Relaxed structures: Sn3Ge4Si3

Biaxial strain was applied to Sn3Ge4Si3 in the (001) plane. Positive strain is tensile. Indices refer to the conventional cell of the ordered crystal (Cm). The atoms and the rest of the lattice relaxed, so that the only stress is the imposed one.

Sn3Ge4Si3 (Cm), relaxed in r2SCAN (VASP):
{"group": "Cm", "cell": {"a": 13.752, "b": 4.129, "c": 10.125, "beta": 119.27}, "sites": [["Ge", "2a", 0.1099, 0.5, 0.6435], ["Ge", "2a", 0.1819, 0, 0.0205], ["Ge", "2a", 0.2018, 0, 0.7905], ["Ge", "2a", 0.4066, 0, 0.8844], ["Si", "2a", 0.0028, 0, 0.0153], ["Si", "2a", 0.008, 0, 0.253], ["Si", "2a", 0.0873, 0.5, 0.3907], ["Sn", "2a", 0.2904, 0.5, 0.4462], ["Sn", "2a", 0.2975, 0.5, 0.1764], ["Sn", "2a", 0.4138, 0, 0.6296]]}

Sn3Ge4Si3 (Cm), relaxed in PBEsol (GPAW):
{"group": "Cm", "cell": {"a": 13.729, "b": 4.121, "c": 10.104, "beta": 119.25}, "sites": [["Ge", "2a", 0.0936, 0.5, 0.1148], ["Ge", "2a", 0.2985, 0.5, 0.2101], ["Ge", "2a", 0.3181, 0.5, 0.9796], ["Ge", "2a", 0.3903, 0, 0.3571], ["Si", "2a", 0.4131, 0, 0.6103], ["Si", "2a", 0.4917, 0.5, 0.7464], ["Si", "2a", 0.4971, 0.5, 0.9843], ["Sn", "2a", 0.0858, 0.5, 0.3693], ["Sn", "2a", 0.202, 0, 0.8237], ["Sn", "2a", 0.2098, 0, 0.5544]]}

Sn3Ge4Si3 (Cm), relaxed in LDA (CP2K):
{"group": "Cm", "cell": {"a": 13.537, "b": 4.071, "c": 9.968, "beta": 119.36}, "sites": [["Ge", "2a", 0.094, 0.5, 0.1172], ["Ge", "2a", 0.2984, 0.5, 0.2092], ["Ge", "2a", 0.3171, 0.5, 0.9784], ["Ge", "2a", 0.3903, 0, 0.3556], ["Si", "2a", 0.4122, 0, 0.6087], ["Si", "2a", 0.4922, 0.5, 0.7468], ["Si", "2a", 0.4974, 0.5, 0.9858], ["Sn", "2a", 0.0869, 0.5, 0.3719], ["Sn", "2a", 0.2026, 0, 0.8227], ["Sn", "2a", 0.2088, 0, 0.5536]]}

Sn3Ge4Si3 (Cm), -1% biaxial strain in the (001) plane, relaxed in r2SCAN (VASP):
{"group": "Cm", "cell": {"a": 13.614, "b": 4.088, "c": 10.132, "beta": 118.71}, "sites": [["Ge", "2a", 0.0935, 0.5, 0.1152], ["Ge", "2a", 0.2983, 0.5, 0.2098], ["Ge", "2a", 0.3182, 0.5, 0.9804], ["Ge", "2a", 0.3899, 0, 0.357], ["Si", "2a", 0.4129, 0, 0.6091], ["Si", "2a", 0.4917, 0.5, 0.7468], ["Si", "2a", 0.4973, 0.5, 0.9842], ["Sn", "2a", 0.0863, 0.5, 0.3695], ["Sn", "2a", 0.2027, 0, 0.8239], ["Sn", "2a", 0.2091, 0, 0.5542]]}

Sn3Ge4Si3 (Cm), -1% biaxial strain in the (001) plane, relaxed in PBEsol (GPAW):
{"group": "Cm", "cell": {"a": 13.592, "b": 4.08, "c": 10.12, "beta": 118.65}, "sites": [["Ge", "2a", 0.0936, 0.5, 0.1143], ["Ge", "2a", 0.2987, 0.5, 0.2105], ["Ge", "2a", 0.3182, 0.5, 0.9806], ["Ge", "2a", 0.3902, 0, 0.3577], ["Si", "2a", 0.4133, 0, 0.61], ["Si", "2a", 0.4914, 0.5, 0.7463], ["Si", "2a", 0.4972, 0.5, 0.9836], ["Sn", "2a", 0.0859, 0.5, 0.3682], ["Sn", "2a", 0.2023, 0, 0.824], ["Sn", "2a", 0.2093, 0, 0.5549]]}

Sn3Ge4Si3 (Cm), -1% biaxial strain in the (001) plane, relaxed in LDA (CP2K):
{"group": "Cm", "cell": {"a": 13.401, "b": 4.031, "c": 9.977, "beta": 118.78}, "sites": [["Ge", "2a", 0.1099, 0.5, 0.6439], ["Ge", "2a", 0.1828, 0, 0.0207], ["Ge", "2a", 0.2015, 0, 0.7905], ["Ge", "2a", 0.406, 0, 0.8831], ["Si", "2a", 0.0025, 0, 0.0147], ["Si", "2a", 0.0081, 0, 0.2533], ["Si", "2a", 0.0876, 0.5, 0.3916], ["Sn", "2a", 0.2916, 0.5, 0.446], ["Sn", "2a", 0.2973, 0.5, 0.1771], ["Sn", "2a", 0.413, 0, 0.629]]}

Sn3Ge4Si3 (Cm), -2% biaxial strain in the (001) plane, relaxed in r2SCAN (VASP):
{"group": "Cm", "cell": {"a": 13.477, "b": 4.047, "c": 10.147, "beta": 118.14}, "sites": [["Ge", "2a", 0.0934, 0.5, 0.1148], ["Ge", "2a", 0.2985, 0.5, 0.2101], ["Ge", "2a", 0.3183, 0.5, 0.9814], ["Ge", "2a", 0.3897, 0, 0.3576], ["Si", "2a", 0.4132, 0, 0.6088], ["Si", "2a", 0.4914, 0.5, 0.7468], ["Si", "2a", 0.4974, 0.5, 0.9836], ["Sn", "2a", 0.0865, 0.5, 0.3684], ["Sn", "2a", 0.2029, 0, 0.824], ["Sn", "2a", 0.2087, 0, 0.5546]]}

Sn3Ge4Si3 (Cm), -2% biaxial strain in the (001) plane, relaxed in PBEsol (GPAW):
{"group": "Cm", "cell": {"a": 13.455, "b": 4.039, "c": 10.147, "beta": 118.02}, "sites": [["Ge", "2a", 0.0935, 0.5, 0.1138], ["Ge", "2a", 0.2989, 0.5, 0.2108], ["Ge", "2a", 0.3184, 0.5, 0.9817], ["Ge", "2a", 0.39, 0, 0.3584], ["Si", "2a", 0.4135, 0, 0.6095], ["Si", "2a", 0.491, 0.5, 0.7463], ["Si", "2a", 0.4973, 0.5, 0.9828], ["Sn", "2a", 0.086, 0.5, 0.3668], ["Sn", "2a", 0.2025, 0, 0.8242], ["Sn", "2a", 0.2088, 0, 0.5556]]}

Sn3Ge4Si3 (Cm), -2% biaxial strain in the (001) plane, relaxed in LDA (CP2K):
{"group": "Cm", "cell": {"a": 13.266, "b": 3.99, "c": 9.995, "beta": 118.18}, "sites": [["Ge", "2a", 0.1101, 0.5, 0.6434], ["Ge", "2a", 0.1827, 0, 0.0198], ["Ge", "2a", 0.2012, 0, 0.7903], ["Ge", "2a", 0.4059, 0, 0.8835], ["Si", "2a", 0.0024, 0, 0.0154], ["Si", "2a", 0.0084, 0, 0.2533], ["Si", "2a", 0.0873, 0.5, 0.392], ["Sn", "2a", 0.2919, 0.5, 0.4453], ["Sn", "2a", 0.2971, 0.5, 0.1769], ["Sn", "2a", 0.4129, 0, 0.6301]]}

Sn3Ge4Si3 (Cm), -3% biaxial strain in the (001) plane, relaxed in r2SCAN (VASP):
{"group": "Cm", "cell": {"a": 13.339, "b": 4.005, "c": 10.173, "beta": 117.55}, "sites": [["Ge", "2a", 0.0933, 0.5, 0.1143], ["Ge", "2a", 0.2987, 0.5, 0.2103], ["Ge", "2a", 0.3185, 0.5, 0.9825], ["Ge", "2a", 0.3895, 0, 0.3581], ["Si", "2a", 0.4135, 0, 0.6084], ["Si", "2a", 0.491, 0.5, 0.7467], ["Si", "2a", 0.4975, 0.5, 0.9828], ["Sn", "2a", 0.0865, 0.5, 0.367], ["Sn", "2a", 0.2032, 0, 0.8243], ["Sn", "2a", 0.2083, 0, 0.5555]]}

Sn3Ge4Si3 (Cm), -3% biaxial strain in the (001) plane, relaxed in PBEsol (GPAW):
{"group": "Cm", "cell": {"a": 13.317, "b": 3.998, "c": 10.191, "beta": 117.39}, "sites": [["Ge", "2a", 0.0935, 0.5, 0.1132], ["Ge", "2a", 0.2993, 0.5, 0.211], ["Ge", "2a", 0.3185, 0.5, 0.983], ["Ge", "2a", 0.3898, 0, 0.3592], ["Si", "2a", 0.414, 0, 0.609], ["Si", "2a", 0.4905, 0.5, 0.7465], ["Si", "2a", 0.4973, 0.5, 0.9818], ["Sn", "2a", 0.0861, 0.5, 0.365], ["Sn", "2a", 0.2027, 0, 0.8246], ["Sn", "2a", 0.2084, 0, 0.5568]]}

Sn3Ge4Si3 (Cm), -3% biaxial strain in the (001) plane, relaxed in LDA (CP2K):
{"group": "Cm", "cell": {"a": 13.13, "b": 3.95, "c": 10.026, "beta": 117.58}, "sites": [["Ge", "2a", 0.094, 0.5, 0.1161], ["Ge", "2a", 0.299, 0.5, 0.2098], ["Ge", "2a", 0.3174, 0.5, 0.9813], ["Ge", "2a", 0.3896, 0, 0.3571], ["Si", "2a", 0.4131, 0, 0.6076], ["Si", "2a", 0.4911, 0.5, 0.7469], ["Si", "2a", 0.4977, 0.5, 0.9839], ["Sn", "2a", 0.0871, 0.5, 0.3684], ["Sn", "2a", 0.2031, 0, 0.8233], ["Sn", "2a", 0.2078, 0, 0.5557]]}

Sn3Ge4Si3 (Cm), -3% biaxial strain in the (001) plane, other dimensions held, relaxed in r2SCAN (VASP):
{"group": "Cm", "cell": {"a": 13.339, "b": 4.005, "c": 10.053, "beta": 118.54}, "sites": [["Ge", "2a", 0.0933, 0.5, 0.1136], ["Ge", "2a", 0.2987, 0.5, 0.2109], ["Ge", "2a", 0.3191, 0.5, 0.983], ["Ge", "2a", 0.3898, 0, 0.358], ["Si", "2a", 0.4135, 0, 0.6087], ["Si", "2a", 0.4909, 0.5, 0.7462], ["Si", "2a", 0.4972, 0.5, 0.983], ["Sn", "2a", 0.0859, 0.5, 0.3667], ["Sn", "2a", 0.2029, 0, 0.8246], ["Sn", "2a", 0.2087, 0, 0.5553]]}

Sn3Ge4Si3 (Cm), -3% biaxial strain in the (001) plane, other dimensions held, relaxed in PBEsol (GPAW):
{"group": "Cm", "cell": {"a": 13.317, "b": 3.998, "c": 10.032, "beta": 118.52}, "sites": [["Ge", "2a", 0.0935, 0.5, 0.1123], ["Ge", "2a", 0.2992, 0.5, 0.2118], ["Ge", "2a", 0.3192, 0.5, 0.9834], ["Ge", "2a", 0.3902, 0, 0.3589], ["Si", "2a", 0.4139, 0, 0.6096], ["Si", "2a", 0.4904, 0.5, 0.7456], ["Si", "2a", 0.497, 0.5, 0.9821], ["Sn", "2a", 0.0855, 0.5, 0.3649], ["Sn", "2a", 0.2023, 0, 0.825], ["Sn", "2a", 0.2088, 0, 0.5563]]}

Sn3Ge4Si3 (Cm), -3% biaxial strain in the (001) plane, other dimensions held, relaxed in LDA (CP2K):
{"group": "Cm", "cell": {"a": 13.131, "b": 3.95, "c": 9.897, "beta": 118.62}, "sites": [["Ge", "2a", 0.094, 0.5, 0.1154], ["Ge", "2a", 0.299, 0.5, 0.2104], ["Ge", "2a", 0.318, 0.5, 0.9817], ["Ge", "2a", 0.3899, 0, 0.3569], ["Si", "2a", 0.4131, 0, 0.6079], ["Si", "2a", 0.4911, 0.5, 0.7463], ["Si", "2a", 0.4973, 0.5, 0.9841], ["Sn", "2a", 0.0865, 0.5, 0.3682], ["Sn", "2a", 0.2029, 0, 0.8236], ["Sn", "2a", 0.2082, 0, 0.5553]]}
